Li2CdSiTe4 (I-42m)

This crystal was derived from Cu2CdSiTe4 (I-42m) by replacing Cu by Li.

The geometry is from r2SCAN (our DFT code, 500 eV cutoff) under symmetry constraints. Values from the hybrid HSE06 (our DFT code) and PBEsol (our DFT code) follow a separate relaxation.

Computing times, on virtual CPUs of a shared AMD EPYC server
Method | k-points | One run
r2SCAN (our DFT code) | 6×6×6 | 88 s on 1 CPU
r2SCAN (GPAW) | 6×6×6 | not given
PBEsol (our DFT code) | 6×6×6 | 51 s on 1 CPU
MS1 (VASP) | 6×6×6 | not given
r2SCANh (VASP) | 3×3×3 | not given
HSE06 (our DFT code) | 3×3×3 | 81 s on 1 CPU
One run is the wall time to compute the 8-atom cell from scratch, at fixed geometry with those k-points, plus any analysis of its bands, orbitals and charges, which differs between methods. Semilocal runs correct the energies, forces and stresses of r2SCANh (VASP) and HSE06 (our DFT code) for a coarse k-mesh, and a single run's time leaves them out.

Spin-orbit coupling is left out of the properties listed below, though the crystal holds Te. The HSE06 k-mesh is coarse, which can put its gap about 0.1 eV off.

The crystal is tetragonal (I-42m). Its primitive cell in JSON:
{"lattice_angstrom": [[-3.1115, 3.1115, 6.3178], [3.1115, -3.1115, 6.3178], [3.1115, 3.1115, -6.3178]], "species": ["Si", "Li", "Li", "Cd", "Te", "Te", "Te", "Te"], "fractional": [[0.5, 0.5, 0.0], [0.25, 0.75, 0.5], [0.75, 0.25, 0.5], [0.0, 0.0, 0.0], [0.1507, 0.6027, 0.0], [0.3973, 0.3973, 0.548], [0.6027, 0.1507, 0.0], [0.8493, 0.8493, 0.452]]}

Li has 4 Te at 2.73 Å; Cd has 4 Te at 2.87 Å; Si has 4 Te at 2.53 Å.

Property | r2SCAN | HSE06 | PBEsol
Band gap (eV) | 1.65 | 2.12 | 1.27
Formation energy (eV/atom) | −0.632 | −0.639 | −0.478
Volume per atom (Å³) | 30.58 | 30.44 | 29.62
Bulk modulus (GPa) | n/a | n/a | 30
Shear modulus (GPa) | n/a | n/a | 10
Debye temperature from elasticity (K) | n/a | n/a | 162

In r2SCAN the gap is direct; the valence edge is mainly Te p.

At 0 K, r2SCAN finds no imaginary vibration at the zone centre.